Relaxed structures: TiVO3

In TiVO3, one Ti atom in 8 (site 3 of 4) was replaced by Zr, Hf or Pt. All runs used one cell of 40 atoms, in which the atoms and the lattice relaxed.

TiVO3 (P1), spin-polarized, not the ground state, relaxed in r2SCAN:
40
Lattice="-5.0751 5.5029 0.0095 -5.0343 -5.4465 -0.0262 0.0564 -4.6593 7.3947" pbc="T T T"
Ti -5.011 -5.42 0.058
V -2.53 -2.657 0.071
V -7.585 -2.629 0.063
Ti -5.032 0.055 0.075
O -5.986 -1.524 0.748
O -6.64 1.217 0.779
O -1.586 1.188 0.787
O -6.006 3.951 0.765
Ti -5.072 -3.167 1.469
V -7.595 -0.394 1.462
V -2.54 -0.422 1.47
Ti -5.093 2.308 1.486
O -4.26 -4.999 1.907
O -8.391 -2.252 1.931
O -3.337 -2.28 1.939
O -4.28 0.476 1.925
O -5.835 -3.108 3.322
O -6.783 -0.42 3.304
O -1.728 -0.448 3.312
O -5.855 2.367 3.34
V -5.063 -4.96 3.748
Ti -7.544 -2.261 3.698
Ti -2.489 -2.289 3.706
V -5.083 0.515 3.765
O -3.452 -3.776 4.434
O -8.506 -3.748 4.425
O -4.022 -6.614 4.466
O -4.043 -1.139 4.484
V -7.473 -5.397 5.146
Ti -5.02 -8.099 5.184
V -2.419 -5.425 5.155
Ti -5.041 -2.625 5.202
O -5.738 -4.515 5.646
O -6.734 -1.804 5.598
O -1.68 -1.832 5.606
O -5.759 0.96 5.664
O -4.239 -8.2 6.986
O -3.289 -5.454 6.99
O -8.343 -5.426 6.982
O -4.259 -2.725 7.004

TiVO3 (P1), spin-polarized, not the ground state, relaxed in PBEsol (doubtful):
40
Lattice="-4.9102 5.4817 0.1076 -4.9215 -5.4726 -0.0861 0.0059 -4.554 7.2158" pbc="T T T"
V -7.372 -2.606 0.02
V -2.456 -2.611 0.009
Ti -4.908 -5.447 0.058
Ti -4.903 0.03 0.155
O -5.834 -1.561 0.748
O -6.502 1.215 0.79
O -1.586 1.211 0.78
O -5.829 3.916 0.845
Ti -4.953 -3.206 1.447
V -7.391 -0.439 1.408
V -2.475 -0.444 1.398
Ti -4.947 2.271 1.544
O -8.174 -2.25 1.845
O -3.258 -2.255 1.834
O -4.146 -5.017 1.89
O -4.14 0.46 1.987
O -6.577 -0.311 3.22
O -1.662 -0.315 3.209
O -5.716 -3.088 3.264
O -5.71 2.389 3.361
Ti -7.386 -2.125 3.632
Ti -2.47 -2.129 3.621
V -4.947 -4.897 3.71
V -4.942 0.58 3.807
O -4.005 -6.546 4.321
O -8.27 -3.768 4.344
O -3.354 -3.772 4.333
O -4 -1.069 4.418
Ti -4.904 -8.156 5.016
V -7.338 -5.417 4.968
V -2.422 -5.422 4.957
Ti -4.899 -2.679 5.113
O -5.684 -4.511 5.546
O -1.653 -1.751 5.493
O -6.569 -1.746 5.504
O -5.678 0.966 5.643
O -4.154 -8.135 6.799
O -8.148 -5.358 6.779
O -3.232 -5.362 6.768
O -4.149 -2.658 6.895

Zr substituting for Ti (site 3 of 4) in TiVO3 (P1), 1 in 8, spin-polarized, not the ground state, relaxed in r2SCAN:
40
Lattice="-5.1103 5.5169 -0.0083 -5.0792 -5.4688 -0.0189 0.0604 -4.6922 7.4523" pbc="T T T"
V -7.642 -2.625 0.048
Ti -5.064 -5.462 0.077
V -2.543 -2.665 0.062
Ti -5.074 0.048 0.071
O -6.049 -1.523 0.74
O -6.676 1.232 0.796
O -1.607 1.198 0.751
O -6.057 3.955 0.776
V -2.575 -0.397 1.431
Ti -5.176 -3.196 1.467
V -7.656 -0.396 1.463
Ti -5.072 2.303 1.469
O -4.305 -5.01 1.93
O -8.439 -2.263 1.914
O -3.43 -2.265 1.866
O -4.317 0.463 1.924
O -5.856 -3.127 3.343
O -6.833 -0.43 3.324
O -1.782 -0.389 3.307
O -5.786 2.362 3.362
Zr -2.515 -2.358 3.685
Ti -7.59 -2.271 3.703
V -5.122 -5.009 3.781
V -5.102 0.484 3.8
O -4.048 -6.654 4.513
O -3.546 -3.885 4.513
O -8.564 -3.767 4.481
O -4.094 -1.175 4.571
V -2.432 -5.474 5.209
V -7.537 -5.41 5.207
Ti -4.973 -8.155 5.28
Ti -5.13 -2.671 5.271
O -1.623 -1.853 5.637
O -6.786 -1.828 5.636
O -5.803 -4.55 5.691
O -5.791 0.946 5.698
O -8.409 -5.461 7.038
O -3.321 -5.488 7.029
O -4.29 -2.751 7.038
O -4.264 -8.254 7.062

Zr substituting for Ti (site 3 of 4) in TiVO3 (P1), 1 in 8, spin-polarized, not the ground state, relaxed in PBEsol (doubtful):
40
Lattice="-4.9531 5.5028 0.0953 -4.9617 -5.4912 -0.0809 0.0126 -4.5832 7.2794" pbc="T T T"
V -7.429 -2.597 0.016
V -2.475 -2.604 -0.014
Ti -4.955 -5.48 0.06
Ti -4.958 0.03 0.148
O -5.897 -1.553 0.76
O -6.544 1.241 0.805
O -1.598 1.211 0.75
O -5.891 3.93 0.851
V -2.513 -0.411 1.348
Ti -5.046 -3.228 1.441
V -7.449 -0.418 1.44
Ti -4.943 2.286 1.514
O -3.347 -2.235 1.761
O -4.196 -5.032 1.895
O -8.221 -2.245 1.857
O -4.169 0.467 1.984
O -1.739 -0.27 3.207
O -5.737 -3.097 3.295
O -6.623 -0.311 3.26
O -5.646 2.379 3.373
Zr -2.482 -2.224 3.614
Ti -7.428 -2.13 3.642
V -5.026 -4.943 3.729
V -4.931 0.557 3.847
O -4.02 -6.577 4.356
O -3.435 -3.864 4.417
O -8.323 -3.766 4.394
O -4.05 -1.109 4.528
V -2.418 -5.481 5.034
V -7.42 -5.418 5.042
Ti -4.872 -8.181 5.105
Ti -4.992 -2.716 5.196
O -6.625 -1.772 5.537
O -1.61 -1.759 5.544
O -5.74 -4.538 5.6
O -5.703 0.969 5.671
O -3.269 -5.397 6.807
O -4.177 -8.181 6.877
O -8.213 -5.369 6.871
O -4.173 -2.686 6.948

Hf substituting for Ti (site 3 of 4) in TiVO3 (P1), 1 in 8, spin-polarized, not the ground state, relaxed in r2SCAN:
40
Lattice="-5.1022 5.5184 -0.004 -5.0735 -5.4726 -0.0178 0.0554 -4.6921 7.4474" pbc="T T T"
Ti -5.06 -5.464 0.077
V -2.538 -2.664 0.069
V -7.633 -2.628 0.051
Ti -5.066 0.048 0.081
O -6.037 -1.527 0.743
O -6.668 1.227 0.792
O -1.603 1.198 0.753
O -6.045 3.956 0.781
V -2.569 -0.397 1.432
Ti -5.162 -3.2 1.47
V -7.644 -0.399 1.465
Ti -5.068 2.303 1.47
O -4.297 -5.015 1.93
O -8.431 -2.265 1.914
O -3.406 -2.273 1.886
O -4.309 0.465 1.929
O -5.852 -3.132 3.342
O -6.826 -0.434 3.326
O -1.782 -0.397 3.31
O -5.81 2.362 3.355
Ti -7.583 -2.269 3.703
Hf -2.52 -2.344 3.703
V -5.114 -5.01 3.776
V -5.105 0.488 3.8
O -4.051 -6.657 4.509
O -3.533 -3.882 4.502
O -8.565 -3.767 4.479
O -4.089 -1.178 4.562
V -2.436 -5.476 5.206
V -7.531 -5.403 5.207
Ti -4.967 -8.162 5.279
Ti -5.131 -2.676 5.269
O -1.632 -1.859 5.625
O -6.782 -1.829 5.639
O -5.792 -4.551 5.689
O -5.788 0.946 5.698
O -8.402 -5.462 7.035
O -3.319 -5.491 7.028
O -4.289 -2.749 7.037
O -4.261 -8.253 7.06

Pt substituting for Ti (site 3 of 4) in TiVO3 (P1), 1 in 8, spin-polarized, not the ground state, relaxed in r2SCAN:
40
Lattice="-5.1029 5.5719 0.0619 -4.9882 -5.4512 -0.0274 0.0478 -4.6548 7.4285" pbc="T T T"
V -7.515 -2.559 0.228
O -6.017 4.027 0.744
O -1.58 1.217 0.824
O -6.648 1.311 0.787
O -5.973 -1.44 0.982
Ti -5.051 -3.078 1.543
V -2.553 -0.406 1.466
Ti -5.088 2.392 1.469
V -7.586 -0.274 1.59
O -3.429 -2.251 1.667
O -4.272 -4.975 1.839
O -4.274 0.539 1.903
O -8.34 -2.172 2.037
O -1.789 -0.466 3.329
O -5.582 2.397 3.298
O -5.771 -3.063 3.352
O -6.809 -0.277 3.423
V -5.045 -5.013 3.74
Pt -2.484 -2.415 3.829
Ti -7.57 -2.28 3.842
V -5.01 0.583 3.753
O -8.367 -3.819 4.447
O -4.014 -6.703 4.48
O -3.48 -3.996 4.559
O -4.385 -0.823 4.751
V -7.534 -5.549 5.14
Ti -5.278 -8.009 5.183
V -2.456 -5.544 5.229
Ti -4.76 -2.624 5.18
O -6.71 -1.826 5.595
O -5.768 -4.463 5.658
O -5.851 1.131 5.711
O -6.406 -6.913 6.073
O -4.27 -8.25 6.981
O -3.312 -5.433 7.018
O -4.192 -2.7 7.029
O -8.339 -5.376 7.113
V -2.476 -7.327 7.351
Ti -5.056 -4.56 7.442
Ti -9.977 -4.526 7.432

Pt substituting for Ti (site 3 of 4) in TiVO3 (P1), 1 in 8, spin-polarized, not the ground state, relaxed in PBEsol (doubtful):
40
Lattice="-4.9543 5.5732 0.1412 -4.8608 -5.4683 -0.1155 0.0465 -4.5485 7.2683" pbc="T T T"
Ti -4.852 -5.426 -0.029
V -7.31 -2.511 0.135
Ti -4.921 0.084 0.08
O -1.614 1.234 0.812
O -6.495 1.3 0.75
O -5.824 -1.432 0.925
O -5.872 4.008 0.853
Ti -4.942 -3.119 1.419
V -2.512 -0.424 1.395
V -7.393 -0.312 1.451
Ti -4.932 2.353 1.495
O -3.307 -2.249 1.629
O -4.137 -4.995 1.838
O -8.124 -2.164 1.91
O -4.163 0.513 1.96
O -5.616 -3.043 3.271
O -1.728 -0.301 3.262
O -6.607 -0.235 3.268
O -5.478 2.435 3.303
V -4.899 -4.932 3.687
Ti -7.326 -2.151 3.725
Pt -2.401 -2.229 3.715
V -4.959 0.643 3.817
O -3.92 -6.605 4.285
O -3.31 -3.897 4.404
O -8.22 -3.729 4.388
O -4.232 -0.762 4.674
Ti -5.026 -8.048 4.967
V -2.366 -5.498 4.999
V -7.304 -5.413 5.016
Ti -4.645 -2.588 5.088
O -5.603 -4.452 5.509
O -6.501 -1.764 5.522
O -5.736 1.159 5.682
O -6.287 -6.979 5.872
O -4.099 -8.132 6.775
O -3.2 -5.359 6.803
O -8.103 -5.291 6.883
O -4.042 -2.606 6.926
V -2.391 -7.169 7.156
